Relaxed structures: Mg6ZnAl

In Mg6ZnAl, every Zn atom was replaced by Cu, Ga or In. Each began in the structure of Mg6ZnAl, and the atoms and the lattice relaxed within its symmetry.

Mg6ZnAl (Amm2), relaxed in r2SCAN (our DFT code):
{"group": "Amm2", "cell": {"a": 4.895, "b": 6.373, "c": 10.425}, "sites": [["Al", "2b", 0.5, 0, 0.3319], ["Mg", "2a", 0, 0, 0.0016], ["Mg", "2a", 0, 0, 0.501], ["Mg", "4d", 0, 0.2466, 0.7572], ["Mg", "4e", 0.5, 0.2494, 0.5815], ["Zn", "2b", 0.5, 0, 0.8343]]}

Mg6ZnAl (Amm2), relaxed in PBEsol (our DFT code):
{"group": "Amm2", "cell": {"a": 4.905, "b": 6.353, "c": 10.41}, "sites": [["Al", "2b", 0.5, 0, 0.3322], ["Mg", "2a", 0, 0, 0.0012], ["Mg", "2a", 0, 0, 0.5008], ["Mg", "4d", 0, 0.2465, 0.7568], ["Mg", "4e", 0.5, 0.2494, 0.5819], ["Zn", "2b", 0.5, 0, 0.8346]]}

Mg6ZnAl (Amm2), relaxed in LDA (VASP):
{"group": "Amm2", "cell": {"a": 4.84, "b": 6.287, "c": 10.28}, "sites": [["Al", "2b", 0.5, 0, 0.3321], ["Mg", "2a", 0, 0, 0.0013], ["Mg", "2a", 0, 0, 0.5008], ["Mg", "4d", 0, 0.2457, 0.7569], ["Mg", "4e", 0.5, 0.2494, 0.5818], ["Zn", "2b", 0.5, 0, 0.8348]]}

Mg6ZnAl (Amm2), relaxed in r2SCAN+rVV10 (our DFT code):
{"group": "Amm2", "cell": {"a": 4.885, "b": 6.36, "c": 10.407}, "sites": [["Al", "2b", 0.5, 0, 0.3319], ["Mg", "2a", 0, 0, 0.0017], ["Mg", "2a", 0, 0, 0.5011], ["Mg", "4d", 0, 0.2465, 0.7573], ["Mg", "4e", 0.5, 0.2494, 0.5815], ["Zn", "2b", 0.5, 0, 0.8342]]}

Mg6ZnAl (Amm2), relaxed in OFR2 (VASP):
{"group": "Amm2", "cell": {"a": 4.863, "b": 6.311, "c": 10.35}, "sites": [["Al", "2b", 0.5, 0, 0.3318], ["Mg", "2a", 0, 0, 0.0013], ["Mg", "2a", 0, 0, 0.5008], ["Mg", "4d", 0, 0.2462, 0.757], ["Mg", "4e", 0.5, 0.2495, 0.582], ["Zn", "2b", 0.5, 0, 0.8343]]}

Mg6ZnAl (Amm2), relaxed in HSE06 (our DFT code):
{"group": "Amm2", "cell": {"a": 4.932, "b": 6.288, "c": 10.697}, "sites": [["Al", "2b", 0.5, 0, 0.3348], ["Mg", "2a", 0, 0, 0.499], ["Mg", "2a", 0, 0, 0.9985], ["Mg", "4d", 0, 0.2487, 0.755], ["Mg", "4e", 0.5, 0.2498, 0.5843], ["Zn", "2b", 0.5, 0, 0.8353]]}

Mg6CuAl (Amm2), relaxed in r2SCAN (our DFT code):
{"group": "Amm2", "cell": {"a": 4.874, "b": 6.126, "c": 10.479}, "sites": [["Al", "2b", 0.5, 0, 0.3355], ["Cu", "2b", 0.5, 0, 0.8361], ["Mg", "2a", 0, 0, 0.4994], ["Mg", "2a", 0, 0, 0.9963], ["Mg", "4d", 0, 0.2444, 0.7555], ["Mg", "4e", 0.5, 0.2499, 0.084]]}

Mg6CuAl (Amm2), relaxed in PBEsol (our DFT code):
{"group": "Amm2", "cell": {"a": 4.868, "b": 6.108, "c": 10.472}, "sites": [["Al", "2b", 0.5, 0, 0.3356], ["Cu", "2b", 0.5, 0, 0.8361], ["Mg", "2a", 0, 0, 0.4993], ["Mg", "2a", 0, 0, 0.9959], ["Mg", "4d", 0, 0.2442, 0.7555], ["Mg", "4e", 0.5, 0.2498, 0.0842]]}

Mg6CuAl (Amm2), relaxed in LDA (VASP):
{"group": "Amm2", "cell": {"a": 4.81, "b": 6.035, "c": 10.35}, "sites": [["Al", "2b", 0.5, 0, 0.3355], ["Cu", "2b", 0.5, 0, 0.8362], ["Mg", "2a", 0, 0, 0.4994], ["Mg", "2a", 0, 0, 0.9958], ["Mg", "4d", 0, 0.2438, 0.7555], ["Mg", "4e", 0.5, 0.2498, 0.0842]]}

Mg6CuAl (Amm2), relaxed in r2SCAN+rVV10 (our DFT code):
{"group": "Amm2", "cell": {"a": 4.864, "b": 6.112, "c": 10.46}, "sites": [["Al", "2b", 0.5, 0, 0.3355], ["Cu", "2b", 0.5, 0, 0.8358], ["Mg", "2a", 0, 0, 0.4995], ["Mg", "2a", 0, 0, 0.9963], ["Mg", "4d", 0, 0.2444, 0.7556], ["Mg", "4e", 0.5, 0.2499, 0.084]]}

Mg6CuAl (Amm2), relaxed in OFR2 (VASP):
{"group": "Amm2", "cell": {"a": 4.84, "b": 6.076, "c": 10.403}, "sites": [["Al", "2b", 0.5, 0, 0.3356], ["Cu", "2b", 0.5, 0, 0.8355], ["Mg", "2a", 0, 0, 0.4994], ["Mg", "2a", 0, 0, 0.9962], ["Mg", "4d", 0, 0.2444, 0.7554], ["Mg", "4e", 0.5, 0.2498, 0.0843]]}

Mg6CuAl (Amm2), relaxed in HSE06 (our DFT code):
{"group": "Amm2", "cell": {"a": 4.832, "b": 6.252, "c": 10.599}, "sites": [["Al", "2b", 0.5, 0, 0.3349], ["Cu", "2b", 0.5, 0, 0.8366], ["Mg", "2a", 0, 0, 0.4992], ["Mg", "2a", 0, 0, 0.9964], ["Mg", "4d", 0, 0.2439, 0.7561], ["Mg", "4e", 0.5, 0.2499, 0.0835]]}

Mg6GaAl (Amm2), relaxed in r2SCAN (our DFT code):
{"group": "Amm2", "cell": {"a": 4.992, "b": 6.219, "c": 10.581}, "sites": [["Al", "2b", 0.5, 0, 0.3346], ["Ga", "2b", 0.5, 0, 0.8348], ["Mg", "2a", 0, 0, 0.4997], ["Mg", "2a", 0, 0, 0.9999], ["Mg", "4d", 0, 0.2498, 0.7545], ["Mg", "4e", 0.5, 0.2495, 0.5842]]}

Mg6GaAl (Amm2), relaxed in PBEsol (our DFT code):
{"group": "Amm2", "cell": {"a": 5.024, "b": 6.186, "c": 10.574}, "sites": [["Al", "2b", 0.5, 0, 0.3349], ["Ga", "2b", 0.5, 0, 0.8351], ["Mg", "2a", 0, 0, 0.4996], ["Mg", "2a", 0, 0, 0.9996], ["Mg", "4d", 0, 0.2498, 0.7541], ["Mg", "4e", 0.5, 0.2496, 0.5844]]}

Mg6GaAl (Amm2), relaxed in LDA (VASP):
{"group": "Amm2", "cell": {"a": 4.968, "b": 6.113, "c": 10.441}, "sites": [["Al", "2b", 0.5, 0, 0.3349], ["Ga", "2b", 0.5, 0, 0.8351], ["Mg", "2a", 0, 0, 0.4997], ["Mg", "2a", 0, 0, 0.9995], ["Mg", "4d", 0, 0.2495, 0.7541], ["Mg", "4e", 0.5, 0.2496, 0.5844]]}

Mg6GaAl (Amm2), relaxed in r2SCAN+rVV10 (our DFT code):
{"group": "Amm2", "cell": {"a": 4.976, "b": 6.21, "c": 10.568}, "sites": [["Al", "2b", 0.5, 0, 0.3346], ["Ga", "2b", 0.5, 0, 0.8348], ["Mg", "2a", 0, 0, 0.4997], ["Mg", "2a", 0, 0, 0.9998], ["Mg", "4d", 0, 0.2497, 0.7545], ["Mg", "4e", 0.5, 0.2495, 0.5842]]}

Mg6GaAl (Amm2), relaxed in OFR2 (VASP):
{"group": "Amm2", "cell": {"a": 4.963, "b": 6.154, "c": 10.507}, "sites": [["Al", "2b", 0.5, 0, 0.3349], ["Ga", "2b", 0.5, 0, 0.8346], ["Mg", "2a", 0, 0, 0.4996], ["Mg", "2a", 0, 0, 0.9994], ["Mg", "4d", 0, 0.2497, 0.7542], ["Mg", "4e", 0.5, 0.2497, 0.5847]]}

Mg6GaAl (Amm2), relaxed in HSE06 (our DFT code):
{"group": "Amm2", "cell": {"a": 5.06, "b": 6.272, "c": 10.531}, "sites": [["Al", "2b", 0.5, 0, 0.3341], ["Ga", "2b", 0.5, 0, 0.8345], ["Mg", "2a", 0, 0, 0.0003], ["Mg", "2a", 0, 0, 0.5], ["Mg", "4d", 0, 0.2499, 0.2548], ["Mg", "4e", 0.5, 0.2497, 0.5839]]}

Mg6InAl (Amm2), relaxed in PBEsol (our DFT code):
{"group": "Amm2", "cell": {"a": 5.099, "b": 6.294, "c": 10.736}, "sites": [["Al", "2b", 0.5, 0, 0.3353], ["In", "2b", 0.5, 0, 0.8343], ["Mg", "2a", 0, 0, 0.0026], ["Mg", "2a", 0, 0, 0.5001], ["Mg", "4d", 0, 0.2448, 0.2529], ["Mg", "4e", 0.5, 0.2496, 0.5841]]}

Mg6InAl (Amm2), relaxed in LDA (VASP):
{"group": "Amm2", "cell": {"a": 5.006, "b": 6.232, "c": 10.649}, "sites": [["Al", "2b", 0.5, 0, 0.3355], ["In", "2b", 0.5, 0, 0.8342], ["Mg", "2a", 0, 0, 0.0026], ["Mg", "2a", 0, 0, 0.5001], ["Mg", "4d", 0, 0.2448, 0.2528], ["Mg", "4e", 0.5, 0.2495, 0.5841]]}

Mg6InAl (Amm2), relaxed in r2SCAN+rVV10 (our DFT code):
{"group": "Amm2", "cell": {"a": 5.015, "b": 6.333, "c": 10.798}, "sites": [["Al", "2b", 0.5, 0, 0.3351], ["In", "2b", 0.5, 0, 0.834], ["Mg", "2a", 0, 0, 0.0028], ["Mg", "2a", 0, 0, 0.5001], ["Mg", "4d", 0, 0.2442, 0.2531], ["Mg", "4e", 0.5, 0.2496, 0.584]]}

Mg6InAl (Amm2), relaxed in OFR2 (VASP):
{"group": "Amm2", "cell": {"a": 5.005, "b": 6.282, "c": 10.728}, "sites": [["Al", "2b", 0.5, 0, 0.3346], ["In", "2b", 0.5, 0, 0.8342], ["Mg", "2a", 0, 0, 0.0028], ["Mg", "2a", 0, 0, 0.5001], ["Mg", "4d", 0, 0.2446, 0.253], ["Mg", "4e", 0.5, 0.2496, 0.5844]]}

Mg6InAl (Amm2), relaxed in HSE06 (our DFT code):
{"group": "Amm2", "cell": {"a": 5.136, "b": 6.405, "c": 10.671}, "sites": [["Al", "2b", 0.5, 0, 0.3346], ["In", "2b", 0.5, 0, 0.8336], ["Mg", "2a", 0, 0, 0.0028], ["Mg", "2a", 0, 0, 0.5008], ["Mg", "4d", 0, 0.2442, 0.2537], ["Mg", "4e", 0.5, 0.2497, 0.5835]]}
